Relaxed structures: W2O3S3

Hydrostatic pressure was applied to W2O3S3. The atoms and the lattice relaxed at each pressure.

W2O3S3 (Cmm2), unstable to distortion according to a learned potential, relaxed in rev-vdW-DF2 (VASP):
{"group": "Cmm2", "cell": {"a": 7.167, "b": 8.984, "c": 5.782}, "sites": [["O", "2b", 0, 0.5, 0.6069], ["O", "4d", 0.2372, 0.5, 0.0423], ["S", "2a", 0, 0, 0.4664], ["S", "4e", 0, 0.2338, 0.9182], ["W", "2a", 0, 0, 0.1009], ["W", "2b", 0, 0.5, 0.9051]]}

W2O3S3 (Cmm2), at 1 GPa, relaxed in rev-vdW-DF2 (VASP):
{"group": "Cmm2", "cell": {"a": 7.297, "b": 9.204, "c": 4.993}, "sites": [["O", "2b", 0, 0.5, 0.5415], ["O", "4d", 0.2481, 0.5, 0.9941], ["S", "2a", 0, 0, 0.5074], ["S", "4e", 0, 0.2516, 0.9965], ["W", "2a", 0, 0, 0.0826], ["W", "2b", 0, 0.5, 0.8872]]}

W2O3S3 (Cmm2), at 2 GPa, relaxed in rev-vdW-DF2 (VASP):
{"group": "Cmm2", "cell": {"a": 7.297, "b": 9.192, "c": 4.867}, "sites": [["O", "2b", 0, 0.5, 0.5302], ["O", "4d", 0.2474, 0.5, 0.9949], ["S", "2a", 0, 0, 0.5159], ["S", "4e", 0, 0.2521, 0.9993], ["W", "2a", 0, 0, 0.0802], ["W", "2b", 0, 0.5, 0.8853]]}

W2O3S3 (Cmm2), at 4 GPa, relaxed in rev-vdW-DF2 (VASP):
{"group": "Cmm2", "cell": {"a": 7.282, "b": 9.157, "c": 4.73}, "sites": [["O", "2b", 0, 0.5, 0.5159], ["O", "4d", 0.2465, 0.5, 0.9962], ["S", "2a", 0, 0, 0.5259], ["S", "4e", 0, 0.2526, 0.0029], ["W", "2a", 0, 0, 0.078], ["W", "2b", 0, 0.5, 0.882]]}
